Relaxed structures: RhCo7

Biaxial strain was applied to RhCo7 in the (11-20) plane. Positive strain is tensile. The atoms and the rest of the lattice relaxed, so that the only stress is the imposed one.

RhCo7 (P-6m2), -2.4% biaxial strain in the (11-20) plane, spin-polarized, relaxed in r2SCAN:
{"group": "Amm2", "cell": {"a": 3.962, "b": 5.273, "c": 8.522}, "sites": [["Co", "2a", 0, 0, 0.0147], ["Co", "2a", 0, 0, 0.5142], ["Co", "2b", 0.5, 0, 0.8263], ["Co", "4d", 0, 0.238, 0.7561], ["Co", "4e", 0.5, 0.2489, 0.5714], ["Rh", "2b", 0.5, 0, 0.323]]}

RhCo7 (P-6m2), -2.4% biaxial strain in the (11-20) plane, spin-polarized, relaxed in PBEsol:
{"group": "Amm2", "cell": {"a": 3.926, "b": 5.118, "c": 8.456}, "sites": [["Co", "2a", 0, 0, 0.0043], ["Co", "2a", 0, 0, 0.5062], ["Co", "2b", 0.5, 0, 0.8317], ["Co", "4d", 0, 0.2398, 0.7504], ["Co", "4e", 0.5, 0.2483, 0.5805], ["Rh", "2b", 0.5, 0, 0.3292]]}

RhCo7 (P-6m2), -1.2% biaxial strain in the (11-20) plane, spin-polarized, relaxed in r2SCAN:
{"group": "Amm2", "cell": {"a": 4.011, "b": 5.109, "c": 8.626}, "sites": [["Co", "2a", 0, 0, 0.0032], ["Co", "2a", 0, 0, 0.5068], ["Co", "2b", 0.5, 0, 0.8311], ["Co", "4d", 0, 0.2419, 0.75], ["Co", "4e", 0.5, 0.2496, 0.5807], ["Rh", "2b", 0.5, 0, 0.3307]]}

RhCo7 (P-6m2), -1.2% biaxial strain in the (11-20) plane, spin-polarized, relaxed in PBEsol:
{"group": "Amm2", "cell": {"a": 3.975, "b": 5.055, "c": 8.56}, "sites": [["Co", "2a", 0, 0, 0.0019], ["Co", "2a", 0, 0, 0.5054], ["Co", "2b", 0.5, 0, 0.8324], ["Co", "4d", 0, 0.2419, 0.749], ["Co", "4e", 0.5, 0.2491, 0.5821], ["Rh", "2b", 0.5, 0, 0.3315]]}

RhCo7 (P-6m2), +1.2% biaxial strain in the (11-20) plane, spin-polarized, relaxed in r2SCAN:
{"group": "Amm2", "cell": {"a": 4.109, "b": 4.983, "c": 8.836}, "sites": [["Co", "2a", 0, 0, 0.0029], ["Co", "2a", 0, 0, 0.4973], ["Co", "2b", 0.5, 0, 0.1648], ["Co", "4d", 0, 0.2442, 0.2545], ["Co", "4e", 0.5, 0.25, 0.9142], ["Rh", "2b", 0.5, 0, 0.6644]]}

RhCo7 (P-6m2), +1.2% biaxial strain in the (11-20) plane, spin-polarized, relaxed in PBEsol:
{"group": "Amm2", "cell": {"a": 4.071, "b": 4.959, "c": 8.768}, "sites": [["Co", "2a", 0, 0, 0.0015], ["Co", "2a", 0, 0, 0.4963], ["Co", "2b", 0.5, 0, 0.1664], ["Co", "4d", 0, 0.2445, 0.2532], ["Co", "4e", 0.5, 0.2499, 0.4154], ["Rh", "2b", 0.5, 0, 0.6652]]}

RhCo7 (P-6m2), +2.4% biaxial strain in the (11-20) plane, spin-polarized, relaxed in r2SCAN:
{"group": "Amm2", "cell": {"a": 4.157, "b": 4.937, "c": 8.941}, "sites": [["Co", "2a", 0, 0, 0.005], ["Co", "2a", 0, 0, 0.4984], ["Co", "2b", 0.5, 0, 0.1636], ["Co", "4d", 0, 0.2452, 0.2559], ["Co", "4e", 0.5, 0.2496, 0.9126], ["Rh", "2b", 0.5, 0, 0.6627]]}

RhCo7 (P-6m2), +2.4% biaxial strain in the (11-20) plane, spin-polarized, relaxed in PBEsol:
{"group": "Amm2", "cell": {"a": 4.119, "b": 4.921, "c": 8.872}, "sites": [["Co", "2a", 0, 0, 0.0028], ["Co", "2a", 0, 0, 0.4968], ["Co", "2b", 0.5, 0, 0.1661], ["Co", "4d", 0, 0.2454, 0.254], ["Co", "4e", 0.5, 0.2499, 0.9145], ["Rh", "2b", 0.5, 0, 0.664]]}

RhCo7 (P-6m2), +2.4% biaxial strain in the (11-20) plane, other dimensions held, spin-polarized, relaxed in r2SCAN:
{"group": "Amm2", "cell": {"a": 4.157, "b": 5.041, "c": 8.941}, "sites": [["Co", "2a", 0, 0, 0.0037], ["Co", "2a", 0, 0, 0.4975], ["Co", "2b", 0.5, 0, 0.164], ["Co", "4d", 0, 0.2442, 0.255], ["Co", "4e", 0.5, 0.2499, 0.9137], ["Rh", "2b", 0.5, 0, 0.6641]]}

RhCo7 (P-6m2), +2.4% biaxial strain in the (11-20) plane, other dimensions held, spin-polarized, relaxed in PBEsol:
{"group": "Amm2", "cell": {"a": 4.119, "b": 5.002, "c": 8.872}, "sites": [["Co", "2a", 0, 0, 0.0017], ["Co", "2a", 0, 0, 0.4964], ["Co", "2b", 0.5, 0, 0.1665], ["Co", "4d", 0, 0.2446, 0.2533], ["Co", "4e", 0.5, 0.2498, 0.4153], ["Rh", "2b", 0.5, 0, 0.6651]]}
